Orthorhombic Al5In3 from first principles

This crystal was built from Al (P63/mmc) by replacing 37.5% of the Al by In in an ordered pattern.

How was it computed?
Our DFT code relaxed the cell in PBEsol, with our DFT code's soft PAW datasets, plane waves to 420 eV, Gaussian smearing of 0.1 eV. A copy was also relaxed with the hybrid HSE06 (our DFT code) and the machine-learned potential PET-MAD-S 1.6.

Computing times, on virtual CPUs of a shared AMD EPYC server
Method | k-points | One run
PBEsol (our DFT code) | 8×8×8 | 79 s on 1 CPU
r2SCAN (our DFT code) | 8×8×8 | 56 s on 1 CPU
mBEEF (VASP) | 8×8×8 | not given
HSE06 (our DFT code) | 7×7×7 | 96 s on 6 CPUs
PET-MAD-S 1.6 | n/a | under 1 s on 1 CPU
One run is the wall time to compute the 8-atom cell from scratch, at fixed geometry with those k-points, plus any analysis of its bands, orbitals and charges, which differs between methods.

The cell's proportions changed by 48% as it relaxed. A machine-learned potential finds that this structure, once disturbed, distorts and gains at least 73 meV per atom. HSE06 tends to make a metal's bands too wide and its moments too large, so a GGA is often nearer to measurement. The density of states is a broadened average over interpolated bands, and can be 20% or more from the value at the Fermi level itself.

Where are the atoms?
data_Al5In3
_symmetry_space_group_name_H-M 'Amm2'
_symmetry_Int_Tables_number 38
_cell_length_a 4.304
_cell_length_b 5.828
_cell_length_c 13.443
_cell_angle_alpha 90
_cell_angle_beta 90
_cell_angle_gamma 90
loop_
_atom_site_label
_atom_site_fract_x
_atom_site_fract_y
_atom_site_fract_z
In1 0.5 0 0.783
Al1 0.5 0.2331 0.0722
In2 0.5 0 0.3647
Al2 0 0.2728 0.4424
In3 0 0 0.1988
Al3 0 0 0.6244

What is known of its stability?
At 0 K, PBEsol finds it unstable, with imaginary vibration at the zone centre (down to 41i cm⁻¹). In PBEsol it is unstable against its elements.

What does the calculation predict?
Method | Formation energy (eV/atom) | Volume per atom (Å³) | Density of states within 0.4 eV of E_F (states/eV per atom)
PBEsol | 0.172 | 21.08 | 0.44
HSE06 | 0.179 | 21.84 | 0.38
PET-MAD-S 1.6 | 0.181 | 21.57 | n/a

It has no band gap in PBEsol, and the states at the Fermi level are mainly Al p and In p. It has none in HSE06 either. RPA@r2SCAN in the program VASP has no result, as it didn't converge within the allowed steps.